Relaxed structures: PbSnO2

Sheets with different numbers of (001) layers were taken from layered PbSnO2, stacked as in the bulk. Indices refer to the conventional cell of the ordered crystal (Pmm2). On the tetragonal axes of the simpler crystal in which Sn and Pb aren't told apart, (001) is of the type {001}. Each sheet stands free in vacuum, and its atoms and in-plane lattice relaxed.

A sheet of PbSnO2 (Pmm2), 1 layer, relaxed in rVV10:
12
Lattice="11.3281 0 0 0 4.1092 0 0 0 15.4017" pbc="T T F"
Pb 3.689 2.055 6.486
Pb 7.639 2.055 6.486
Sn 0 2.055 6.607
O 0 0 7.631
O 3.647 0 7.664
O 7.681 0 7.664
O 5.664 2.055 7.739
O 1.775 2.055 7.889
O 9.553 2.055 7.889
Sn 1.834 0 8.923
Pb 5.664 0 8.939
Sn 9.494 0 8.923

A sheet of PbSnO2 (Pmm2), 2 layers, relaxed in rVV10:
24
Lattice="11.6747 0 0 0 4.024 0 0 0 20.3903" pbc="T T F"
Pb 3.796 2.012 6.437
Pb 7.879 2.012 6.437
Sn 0 2.012 6.586
O 5.837 2.012 7.609
O 0 0 7.672
O 3.765 0 7.662
O 7.909 0 7.662
O 1.835 2.012 7.802
O 9.84 2.012 7.802
Sn 1.894 0 8.882
Pb 5.837 0 8.86
Sn 9.78 0 8.882
Pb 3.817 2.012 11.548
Pb 7.858 2.012 11.548
Sn 0 2.012 11.606
O 0 0 12.668
O 3.768 0 12.78
O 7.907 0 12.78
O 1.829 2.012 12.839
O 5.837 2.012 12.768
O 9.845 2.012 12.839
Sn 1.875 0 13.933
Sn 9.8 0 13.933
Pb 5.837 0 14.003
